Sc4Rh3Pd6Ni3 (P-6m2)

The starting structure is that of Ta4Rh3Pd9 (P-6m2), with the Pd on one of its sites replaced by Ni, and Ta replaced by Sc.

VASP relaxed the atoms and the lattice in PBE, with PBE PAW potentials (Sc_sv, Ni_pv, Rh_pv, Pd), a 520 eV cutoff, Gaussian smearing of 0.1 eV and 6×6×3 k-points along the computed cell's own vectors. The spins are collinear and spin–orbit coupling is left out, so no moment has an orbital part. An atom's moment is the part within a sphere round it, so the atoms' moments needn't add up to the cell's.

Computing times, on virtual CPUs of a shared server
Method | k-points | Work | Runs | Total CPU time
PBE (VASP) | 6×6×3 | 1 cell of 16 atoms, relaxed | 4 | 2 h
A total includes any relaxation, mostly from another method's geometry, and further runs for band edges, spin states, other properties or references, whose cells and meshes can differ.

The PBE formation energy is against the pure elements, each relaxed by the same method, and has no fitted corrections. In a test on known compounds, such values lay typically 0.05 eV per atom from measured enthalpies, and over 0.18 in one case of ten. It doesn't show whether the crystal is stable against other compounds.

The crystal is hexagonal, P-6m2 (No. 187), with a = 5.581 Å, c = 8.997 Å. These and the sites are of the conventional cell, and the computed one has 16 atoms.

Element | Site | Position | Spin moment in PBE (μB)
Sc | 1d | 1/3, 2/3, 1/2 | 0.00
Sc | 1a | 0, 0, 0 | 0.00
Sc | 2i | 2/3, 1/3, 0.2354 | 0.00
Ni | 3j | 0.0299, 0.5149, 0 | 0.00
Rh | 3k | 0.3337, 0.1669, 1/2 | 0.00
Pd | 6n | 0.1674, 0.3348, 0.2445 | 0.00

Property | Method and value
Net spin moment of the 16-atom cell | PBE gives 0.00 μB
Formation energy | PBE gives −0.591 eV/atom
Volume | PBE gives 15.17 Å³ per atom

In PBE the state given has no atom with a moment of 0.1 μB or more, and no gap or one of under 0.1 eV. Its spins started with sizes of 1.5 μB on Ni. The crystal was first relaxed from a start with parallel spins, and one other pattern of signs was then tried at that geometry. That ended with much the same moments as the first. An order that wasn't tried may lie lower. The relaxation kept the symmetry of the atoms and their starting spins. Any distortions of under 0.02 Å were then averaged out.